Cubic HfMnIrPb from first principles

HfMnIrPb was derived from TiMnIrSn (F-43m) by replacing Ti by Hf, then replacing Sn by Pb.

Method
The geometry is from r2SCAN (VASP, 500 eV cutoff) under symmetry constraints. Single-point runs followed with the hybrid HSE06 (VASP). Values from PBEsol (VASP) follow a separate relaxation.

Computing times, on virtual CPUs of a shared AMD EPYC server
Method | k-points | One run
r2SCAN (VASP) | 11×11×11 | not given
r2SCAN (GPAW) | 11×11×11 | 5.5 min on 8 CPUs
PBEsol (VASP) | 11×11×11 | not given
r2SCAN+SOC (VASP) | 11×11×11 | not given
MS2 (GPAW) | 11×11×11 | 3.8 min on 8 CPUs
HLE17 (VASP) | 11×11×11 | not given
HSE06 (VASP) | 6×6×6 | not given
PBEsol+DMFT (w2dynamics) | 16×16×16 | not given
One run is the wall time to compute the 4-atom cell from scratch, at fixed geometry with those k-points, plus any analysis of its bands, orbitals and charges, which differs between methods. DMFT's k-points and times are for primitive cells, which can have fewer atoms, and one run covers its bands and all the iterations of its loop.

r2SCAN tends to overstate a metal's moments. The formation energy's elemental references include antiferromagnetic fcc Mn. The density of states is a broadened average over interpolated bands, and can be 20% or more from the value at the Fermi level itself. Bulk HfMnIrPb was computed with parallel spins. At its relaxed geometry under PBEsol, the lower of two antiparallel starts ends about 210 meV per magnetic atom lower, so the moment, gap and stability given are not the ground state's. That test may not hold for r2SCAN, which finds much larger moments. A review of the runs doubts the formation energy, spin moment per atom, volume per atom, density of states and highest phonon at Γ from PBEsol (VASP), as the run may have ended in a false, metastable or unconverged electronic or spin state.

Structure
The crystal is cubic (F-43m). Its primitive cell in extended XYZ format, in Å:
4
Lattice="0 3.3058 3.3058 3.3058 0 3.3058 3.3058 3.3058 0" pbc="T T T"
Hf 0 0 0
Mn 4.959 4.959 4.959
Pb 3.306 3.306 3.306
Ir 1.653 1.653 1.653

Properties
Formation energy (eV/atom): r2SCAN gives −0.131, PBEsol gives −0.011
Spin moment per atom (μB): r2SCAN gives 1.00, HSE06 gives 1.11, PBEsol gives 0.63
Volume per atom (Å³): r2SCAN gives 18.06, PBEsol gives 17.05
Density of states at E_F (states/eV per atom): r2SCAN gives 0.97, PBEsol gives 1.45
Highest phonon at Γ (cm⁻¹): PBEsol gives 162

It has no band gap in r2SCAN. Dynamical mean-field theory (PBEsol+DMFT in w2dynamics; U = 6 eV and J = 0.76 eV on Mn d) describes the paramagnet at 600 K. Such results depend on U and J. The paramagnet is a bad metal, in which d electrons of Mn scatter too strongly to form quasiparticles, so it has no mass enhancement. It has unscreened d moments of up to 3.3 μB.

Stability
At 0 K, PBEsol finds no imaginary vibration at the zone centre.